Relaxed structures: NiMoO4

In NiMoO4, one Mo atom in 4 was replaced by Se, Re or Ir. All runs used one cell of 24 atoms, in which the atoms and the lattice relaxed.

Se substituting for Mo in NiMoO4 (P2/c), 1 in 4, spin-polarized, not the ground state, relaxed in r2SCAN:
24
Lattice="-4.5168 0 -4.8679 4.5817 0 -4.8095 4.5492 -5.5979 0.0292" pbc="T T T"
Mo 2.384 -3.828 -8.461
Ni 0.057 -0.969 -8.468
O 5.664 -4.952 -7.662
O 1.32 -2.202 -7.545
O 3.367 -3.399 -6.941
O -1.14 -0.733 -6.796
Ni 4.538 -4.744 -6.02
Mo 2.315 -1.729 -6.034
O -3.328 -0.733 -5.33
O 1.129 -0.636 -5.269
O 5.881 -3.35 -5.18
O 1.264 -3.399 -5.126
O -1.257 -2.155 -4.557
O 3.311 -2.202 -4.523
O 8.065 -4.952 -4.347
O 3.493 -4.879 -4.332
Mo 2.247 -3.828 -3.607
Ni 0.024 -0.857 -3.629
O 5.654 -4.879 -2.868
O 1.306 -2.155 -2.701
O 3.266 -3.35 -2.019
O -1.08 -0.636 -1.989
Ni 4.609 -4.744 -1.18
Se 2.283 -1.866 -1.195

Se substituting for Mo in NiMoO4 (P2/c), 1 in 4, spin-polarized, not the ground state, relaxed in PBEsol:
24
Lattice="-4.4563 0 -4.8704 4.52 0 -4.8116 4.4881 -5.5548 0.0294" pbc="T T T"
Mo 2.348 -3.784 -8.46
Ni 0.056 -0.936 -8.472
O 5.573 -4.923 -7.658
O 1.286 -2.177 -7.573
O 3.329 -3.385 -6.916
O -1.114 -0.69 -6.823
Ni 4.488 -4.722 -6.021
Mo 2.284 -1.743 -6.037
O -3.294 -0.69 -5.309
O 1.097 -0.631 -5.266
O 1.238 -3.385 -5.157
O 5.781 -3.344 -5.185
O 3.281 -2.177 -4.5
O -1.218 -2.137 -4.529
O 3.464 -4.856 -4.354
O 7.971 -4.923 -4.356
Mo 2.22 -3.784 -3.613
Ni 0.024 -0.827 -3.631
O 5.56 -4.856 -2.849
O 1.266 -2.137 -2.733
O 3.243 -3.344 -2.018
O -1.049 -0.631 -1.995
Ni 4.536 -4.722 -1.181
Se 2.252 -1.854 -1.196

Se substituting for Mo in NiMoO4 (P2/c), 1 in 4, spin-polarized, not the ground state, relaxed in r2SCAN+rVV10:
24
Lattice="-4.493 0 -4.8527 4.5655 0 -4.8019 4.5293 -5.5783 0.0254" pbc="T T T"
Mo 2.379 -3.816 -8.442
Ni 0.063 -0.963 -8.448
O 5.644 -4.94 -7.646
O 1.313 -2.199 -7.531
O 3.364 -3.383 -6.925
O -1.13 -0.724 -6.782
Ni 4.526 -4.725 -6.009
Mo 2.31 -1.724 -6.021
O -3.309 -0.724 -5.312
O 1.128 -0.63 -5.254
O 5.854 -3.337 -5.176
O 1.256 -3.383 -5.118
O 3.307 -2.199 -4.512
O -1.243 -2.149 -4.542
O 3.484 -4.867 -4.329
O 8.034 -4.94 -4.346
Mo 2.241 -3.816 -3.601
Ni 0.027 -0.856 -3.62
O 5.629 -4.867 -2.861
O 1.298 -2.149 -2.699
O 3.259 -3.337 -2.014
O -1.074 -0.63 -1.986
Ni 4.587 -4.725 -1.181
Se 2.274 -1.857 -1.194

Se substituting for Mo in NiMoO4 (P2/c), 1 in 4, spin-polarized, not the ground state, relaxed in HSE06:
24
Lattice="-4.5577 0 -4.8654 4.6032 0 -4.7885 4.5805 -5.6139 0.0385" pbc="T T T"
Mo 2.386 -3.832 -8.439
Ni 0.04 -0.996 -8.447
O 5.702 -4.942 -7.643
O 1.333 -2.213 -7.506
O 3.358 -3.402 -6.935
O -1.169 -0.761 -6.767
Ni 4.545 -4.753 -5.997
Mo 2.319 -1.733 -6.014
O -3.355 -0.761 -5.338
O 1.14 -0.654 -5.269
O 5.936 -3.342 -5.151
O 1.279 -3.402 -5.094
O -1.296 -2.164 -4.566
O 3.305 -2.213 -4.523
O 3.492 -4.871 -4.288
O 8.097 -4.942 -4.309
Mo 2.252 -3.832 -3.59
Ni 0.017 -0.882 -3.62
O 5.703 -4.871 -2.875
O 1.33 -2.164 -2.674
O 3.259 -3.342 -2.013
O -1.106 -0.654 -1.971
Ni 4.65 -4.753 -1.166
Se 2.296 -1.886 -1.188

Se substituting for Mo in NiMoO4 (P2/c), 1 in 4, spin-polarized, not the ground state, relaxed in HISS:
24
Lattice="-4.5427 0 -4.8455 4.587 0 -4.7679 4.5649 -5.5812 0.0388" pbc="T T T"
Mo 2.374 -3.81 -8.404
Ni 0.039 -0.992 -8.412
O 5.687 -4.909 -7.613
O 1.329 -2.201 -7.473
O 3.342 -3.381 -6.91
O -1.168 -0.765 -6.731
Ni 4.528 -4.72 -5.971
Mo 2.31 -1.724 -5.989
O -3.341 -0.765 -5.324
O 1.141 -0.652 -5.249
O 1.278 -3.381 -5.068
O 5.921 -3.317 -5.135
O -1.3 -2.15 -4.557
O 3.291 -2.201 -4.505
O 8.063 -4.909 -4.288
O 3.477 -4.84 -4.263
Mo 2.247 -3.81 -3.574
Ni 0.017 -0.891 -3.605
O 5.686 -4.84 -2.869
O 1.333 -2.15 -2.653
O 3.242 -3.317 -1.998
O -1.108 -0.652 -1.961
Ni 4.635 -4.72 -1.161
Se 2.288 -1.878 -1.182

Re substituting for Mo in NiMoO4 (P2/c), 1 in 4, spin-polarized, not the ground state, relaxed in r2SCAN:
24
Lattice="-4.5225 0 -4.8821 4.6136 0 -4.8475 4.568 -5.6532 0.0173" pbc="T T T"
Mo 2.371 -3.877 -8.481
Ni 0.08 -0.911 -8.513
O 5.734 -4.974 -7.736
O 1.348 -2.21 -7.614
O 3.375 -3.442 -6.958
O -1.033 -0.697 -6.816
Ni 4.617 -4.767 -6.074
Mo 2.341 -1.766 -6.072
O -3.421 -0.697 -5.363
O 1.149 -0.671 -5.307
O 1.306 -3.442 -5.187
O 5.903 -3.415 -5.17
O -1.213 -2.198 -4.555
O 3.334 -2.21 -4.531
O 3.519 -4.966 -4.4
O 8.084 -4.974 -4.374
Mo 2.311 -3.877 -3.664
Ni 0.034 -0.883 -3.649
O 5.686 -4.966 -2.862
O 1.281 -2.198 -2.743
O 3.301 -3.415 -2.093
O -1.081 -0.671 -1.99
Ni 4.588 -4.767 -1.188
Re 2.295 -1.844 -1.208

Re substituting for Mo in NiMoO4 (P2/c), 1 in 4, spin-polarized, not the ground state, relaxed in PBEsol:
24
Lattice="-4.4718 0 -4.889 4.5437 0 -4.8375 4.5077 -5.5959 0.0257" pbc="T T T"
Mo 2.324 -3.812 -8.463
Ni 0.063 -0.871 -8.511
O 5.631 -4.924 -7.716
O 1.302 -2.174 -7.635
O 3.335 -3.421 -6.926
O -1.027 -0.702 -6.827
Ni 4.559 -4.74 -6.062
Mo 2.299 -1.775 -6.066
O -3.391 -0.702 -5.357
O 1.108 -0.661 -5.295
O 1.262 -3.421 -5.207
O 5.802 -3.393 -5.185
O -1.198 -2.155 -4.534
O 3.296 -2.174 -4.497
O 3.481 -4.917 -4.407
O 7.983 -4.924 -4.365
Mo 2.273 -3.812 -3.669
Ni 0.027 -0.852 -3.647
O 5.588 -4.917 -2.836
O 1.252 -2.155 -2.761
O 3.267 -3.393 -2.058
O -1.054 -0.661 -2
Ni 4.51 -4.74 -1.181
Re 2.263 -1.854 -1.203

Re substituting for Mo in NiMoO4 (P2/c), 1 in 4, spin-polarized, not the ground state, relaxed in r2SCAN+rVV10:
24
Lattice="-4.4966 0 -4.8657 4.5963 0 -4.8397 4.5465 -5.6335 0.013" pbc="T T T"
Mo 2.367 -3.863 -8.462
Ni 0.087 -0.906 -8.492
O 5.714 -4.962 -7.719
O 1.341 -2.205 -7.6
O 3.373 -3.426 -6.941
O -1.021 -0.689 -6.802
Ni 4.602 -4.75 -6.063
Mo 2.336 -1.76 -6.059
O -3.401 -0.689 -5.343
O 1.148 -0.664 -5.291
O 1.298 -3.426 -5.178
O 5.872 -3.402 -5.166
O -1.198 -2.194 -4.539
O 3.33 -2.205 -4.519
O 3.507 -4.955 -4.396
O 8.05 -4.962 -4.374
Mo 2.304 -3.863 -3.657
Ni 0.037 -0.88 -3.64
O 5.661 -4.955 -2.856
O 1.272 -2.194 -2.74
O 3.295 -3.402 -2.087
O -1.073 -0.664 -1.988
Ni 4.566 -4.75 -1.19
Re 2.286 -1.836 -1.207

Re substituting for Mo in NiMoO4 (P2/c), 1 in 4, spin-polarized, not the ground state, relaxed in HSE06:
24
Lattice="-4.5589 0 -4.8672 4.648 0 -4.8301 4.6035 -5.6849 0.0185" pbc="T T T"
Mo 2.381 -3.901 -8.46
Ni 0.078 -0.942 -8.485
O 5.796 -4.976 -7.718
O 1.379 -2.229 -7.575
O 3.372 -3.453 -6.951
O -1.045 -0.697 -6.785
Ni 4.634 -4.779 -6.055
Mo 2.357 -1.775 -6.052
O -3.447 -0.697 -5.355
O 1.173 -0.697 -5.305
O 1.343 -3.453 -5.152
O 5.951 -3.428 -5.122
O -1.23 -2.228 -4.564
O 3.336 -2.229 -4.528
O 3.525 -4.984 -4.363
O 8.125 -4.976 -4.348
Mo 2.333 -3.901 -3.643
Ni 0.033 -0.914 -3.636
O 5.749 -4.984 -2.873
O 1.297 -2.228 -2.709
O 3.323 -3.428 -2.114
O -1.106 -0.697 -1.968
Ni 4.64 -4.779 -1.181
Re 2.313 -1.845 -1.203

Re substituting for Mo in NiMoO4 (P2/c), 1 in 4, spin-polarized, not the ground state, relaxed in HISS:
24
Lattice="-4.5446 0 -4.8479 4.6343 0 -4.8118 4.5895 -5.6598 0.018" pbc="T T T"
Ni 0.079 -0.945 -8.452
Mo 2.373 -3.887 -8.428
O 5.787 -4.948 -7.691
O 1.379 -2.219 -7.545
O 3.357 -3.436 -6.927
O -1.043 -0.69 -6.757
Ni 4.62 -4.75 -6.03
Mo 2.351 -1.767 -6.028
O -3.434 -0.69 -5.335
O 1.175 -0.697 -5.288
O 1.344 -3.436 -5.13
O 5.929 -3.414 -5.097
O -1.226 -2.222 -4.552
O 3.323 -2.219 -4.512
O 3.509 -4.962 -4.341
O 8.094 -4.948 -4.33
Mo 2.329 -3.887 -3.629
Ni 0.034 -0.921 -3.622
O 5.737 -4.962 -2.868
O 1.294 -2.222 -2.692
O 3.317 -3.414 -2.112
O -1.108 -0.697 -1.956
Ni 4.626 -4.75 -1.178
Re 2.306 -1.833 -1.198

Ir substituting for Mo in NiMoO4 (P2/c), 1 in 4, spin-polarized, not the ground state, relaxed in r2SCAN:
24
Lattice="-4.4823 0 -4.9238 4.5606 0 -4.877 4.5215 -5.6095 0.0234" pbc="T T T"
Ni 0.069 -0.907 -8.576
Mo 2.38 -3.825 -8.543
O 5.651 -4.945 -7.761
O 1.311 -2.186 -7.647
O 3.344 -3.421 -6.997
O -1.029 -0.669 -6.921
Ni 4.533 -4.769 -6.098
Mo 2.31 -1.748 -6.114
O -3.395 -0.669 -5.353
O 1.126 -0.655 -5.337
O 1.275 -3.421 -5.23
O 5.82 -3.396 -5.201
O 3.309 -2.186 -4.581
O -1.197 -2.171 -4.508
O 3.467 -4.91 -4.414
O 8.011 -4.945 -4.42
Mo 2.24 -3.825 -3.685
Ni 0.029 -0.871 -3.675
O 5.634 -4.91 -2.89
O 1.256 -2.171 -2.843
O 3.281 -3.396 -2.103
O -1.067 -0.655 -2.013
Ni 4.569 -4.769 -1.206
Ir 2.271 -1.895 -1.213

Ir substituting for Mo in NiMoO4 (P2/c), 1 in 4, spin-polarized, not the ground state, relaxed in PBEsol:
24
Lattice="-4.4268 0 -4.9265 4.4832 0 -4.8607 4.455 -5.5416 0.0329" pbc="T T T"
Ni 0.049 -0.871 -8.564
Mo 2.325 -3.748 -8.534
O 5.535 -4.899 -7.73
O 1.257 -2.147 -7.659
O 3.295 -3.392 -6.959
O -1.003 -0.648 -6.929
Ni 4.458 -4.731 -6.081
Mo 2.263 -1.764 -6.101
O -3.382 -0.648 -5.338
O 1.082 -0.642 -5.319
O 1.231 -3.392 -5.242
O 5.703 -3.372 -5.203
O -1.167 -2.133 -4.489
O 3.269 -2.147 -4.542
O 3.421 -4.864 -4.41
O 7.901 -4.899 -4.405
Mo 2.201 -3.748 -3.667
Ni 0.021 -0.838 -3.67
O 5.531 -4.864 -2.864
O 1.21 -2.133 -2.851
O 3.249 -3.372 -2.072
O -1.04 -0.642 -2.022
Ni 4.495 -4.731 -1.194
Ir 2.235 -1.875 -1.207

Ir substituting for Mo in NiMoO4 (P2/c), 1 in 4, spin-polarized, not the ground state, relaxed in r2SCAN+rVV10:
24
Lattice="-4.4555 0 -4.9083 4.542 0 -4.8695 4.4987 -5.59 0.0194" pbc="T T T"
Ni 0.076 -0.902 -8.556
Mo 2.375 -3.812 -8.525
O 5.629 -4.932 -7.743
O 1.303 -2.182 -7.634
O 3.341 -3.405 -6.98
O -1.016 -0.661 -6.907
Ni 4.517 -4.751 -6.087
Mo 2.303 -1.744 -6.101
O -3.374 -0.661 -5.334
O 1.124 -0.649 -5.321
O 1.266 -3.405 -5.223
O 5.787 -3.384 -5.196
O 3.304 -2.182 -4.569
O -1.182 -2.164 -4.493
O 3.455 -4.899 -4.41
O 7.975 -4.932 -4.421
Mo 2.232 -3.812 -3.678
Ni 0.032 -0.866 -3.667
O 5.607 -4.899 -2.884
O 1.247 -2.164 -2.84
O 3.275 -3.384 -2.099
O -1.059 -0.649 -2.012
Ni 4.545 -4.751 -1.208
Ir 2.26 -1.887 -1.213
